Crystal record: SrCuFeF6 (P-31c)

The starting structure is that of LiSrAlF6 (P-31c), with Al replaced by Fe, and Li replaced by Cu.

Method
VASP relaxed the atoms and the lattice in PBE+U, with PBE PAW potentials (F, Fe_pv, Cu, Sr_sv), a 520 eV cutoff, Gaussian smearing of 0.05 eV, U = 5.3 eV on Fe d and 5×5×2 k-points along the computed cell's own vectors. r2SCAN was run once at that geometry, with no U, from the same starting spins. The spins are collinear and spin–orbit coupling is left out, so no moment has an orbital part. An atom's moment is the part within a sphere round it, so the atoms' moments needn't add up to the cell's. In a test, such moments on V to Ni lay typically 0.2 to 0.4 μB from measured ordered moments. In a test, a search of spin orders like the one below ended with antiparallel spins for three in four known antiferromagnets, and with parallel ones for seven in eight ferromagnets.

Computing times, on virtual CPUs of a shared Intel Xeon server
Method | k-points | Work | Runs | Total CPU time
PBE+U (VASP) | 5×5×2 | 1 cell of 18 atoms, relaxed | 5 | 25 h
r2SCAN (VASP) | 5×5×2 | 1 cell of 18 atoms, fixed geometry | 1 | 8.6 h
A total includes any relaxation, mostly from another method's geometry, and further runs for band edges, spin states, other properties or references, whose cells and meshes can differ.

A machine-learned potential finds that the relaxed structure, once disturbed, distorts and gains about 8 meV per atom or more. In a metal, r2SCAN tends to overstate moments. The PBE+U formation energy is against the pure elements, each relaxed by the same method but with no U on Fe. It includes the fitted corrections of Wang et al. (2021) that the Materials Project uses: −0.462 eV for each F and −2.256 eV for each Fe. In a test on known compounds, such values lay typically 0.05 eV per atom from measured enthalpies, and over 0.18 in one case of ten. It doesn't show whether the crystal is stable against other compounds.

Results
Net spin moment of the 18-atom cell: PBE+U gives 10.00 μB, r2SCAN gives 10.00 μB
Formation energy: PBE+U gives −2.861 eV/atom
Volume: PBE+U gives 14.99 Å³ per atom

In PBE+U the state given has parallel spins, and no gap or one of under 0.1 eV. Its spins started with sizes of 5 μB on Fe and 1 μB on Cu. The crystal was first relaxed from a start with parallel spins, and two other patterns of signs were then tried at that geometry. The first state is the one given. The nearest other had antiparallel spins that cancel, and lay 176 meV per atom of Cu or Fe above it. An order that wasn't tried may lie lower. The relaxation kept the symmetry of the atoms and their starting spins. Any distortions of under 0.02 Å were then averaged out.

Structure
The crystal is trigonal, P-31c (No. 163), with a = 5.467 Å, c = 10.426 Å. These and the sites are of the conventional cell, and the computed one has 18 atoms.

Element | Site | Position | Spin moment in PBE+U (μB) | Spin moment in r2SCAN (μB)
F | 12i | 0.3641, 0.0067, 0.1427 | 0.05 | 0.07
Fe | 2d | 2/3, 1/3, 1/4 | 4.01 | 4.01
Cu | 2c | 1/3, 2/3, 1/4 | 0.58 | 0.48
Sr | 2b | 0, 0, 0 | 0.00 | 0.00